Crystal record: TiWMoCo (Imm2)

TiWMoCo was modelled from TiNbMoCo (Imm2; itself made from TiMo3 by substitution) by replacing Nb by W.

r2SCAN: meta-GGA DFT (our DFT code), gave the structure
HSE06: hybrid DFT (our DFT code), relaxed for itself
PBEsol: plane-wave DFT (our DFT code), relaxed for itself
PBEsol+SOC: plane-wave DFT (VASP), at the r2SCAN geometry

Computing times, on virtual CPUs of a shared AMD EPYC server
Method | k-points | One run
r2SCAN (our DFT code) | 13×13×13 | 2.2 min on 2 CPUs
PBEsol (our DFT code) | 13×13×13 | 2.7 min on 1 CPU
PBEsol+SOC (VASP) | 13×13×13 | not given
r2SCAN+rVV10 (our DFT code) | 13×13×13 | 1.7 min on 2 CPUs
HSE06 (our DFT code) | 11×11×11 | 93 s on 16 CPUs
RPA@PBEsol (VASP) | n/a | not given
PBEsol+DMFT (w2dynamics) | 12×12×12 | not given
One run is the wall time to compute the 4-atom cell from scratch, at fixed geometry with those k-points, plus any analysis of its bands, orbitals and charges, which differs between methods. The RPA's time for a cell covers about twenty starts of its program, on the primitive cell and several k-meshes, which count as one run. DMFT's k-points and times are for primitive cells, which can have fewer atoms, and one run covers its bands and all the iterations of its loop.

r2SCAN tends to overstate a metal's moments. HSE06 tends to make a metal's bands too wide and its moments too large, so a GGA is often nearer to measurement. The density of states is a broadened average over interpolated bands, and can be 20% or more from the value at the Fermi level itself. Bulk TiWMoCo was computed with parallel spins. At its relaxed geometry under PBEsol, one antiparallel start ends within 15 meV per magnetic atom, so the true order is left open. That test may not hold for r2SCAN, which finds much larger moments.

data_TiWMoCo
_symmetry_space_group_name_H-M 'Imm2'
_symmetry_Int_Tables_number 44
_cell_length_a 3.124
_cell_length_b 4.303
_cell_length_c 8.785
_cell_angle_alpha 90
_cell_angle_beta 90
_cell_angle_gamma 90
loop_
_atom_site_label
_atom_site_fract_x
_atom_site_fract_y
_atom_site_fract_z
Ti1 0.5 0 0.4985
Co1 0 0.5 0.4996
W1 0 0 0.7564
Mo1 0 0 0.2454

Property | r2SCAN | HSE06 | PBEsol | PBEsol+SOC
Formation energy (eV/atom) | −0.002 | −0.033 | −0.003 | n/a
Spin moment per atom (μB) | 0.39 | 0.39 | 0.24 | 0.32
Volume per atom (Å³) | 14.76 | 14.87 | 14.26 | n/a
Bulk modulus (GPa) | 216 | n/a | 218 | n/a
Density of states at E_F (states/eV per atom) | 0.71 | 0.56 | 1.04 | 0.97
Shear modulus (GPa) | 85 | n/a | 76 | n/a

It has no band gap in r2SCAN. It has none in HSE06 either. Dynamical mean-field theory (PBEsol+DMFT in w2dynamics; U = 7.3 eV and J = 0.88 eV on Co d; U = 3.2 eV and J = 0.53 eV on Mo d; U = 3.7 eV and J = 0.57 eV on Ti d) describes the paramagnet at 600 K. Such results depend on U and J. The paramagnet is a metal whose quasiparticles are damped, so its mass enhancement is rough. It has a mass enhancement of 1.6 and no large unscreened d moment.

At 0 K, PBEsol finds no imaginary vibration at the zone centre. The RPA's numerical error is about 5 meV per atom in a crystal with a clear gap and 15 in one without (40 in a magnetic metal), or at times three times that, so it doesn't resolve smaller differences. Its formation energies count from magnetic elements whose own energies can be 0.1 to 0.2 eV per atom off. In RPA@PBEsol (VASP), at the r2SCAN geometry and so with some strain energy, this crystal's formation energy from the elements is 0.038 eV/atom.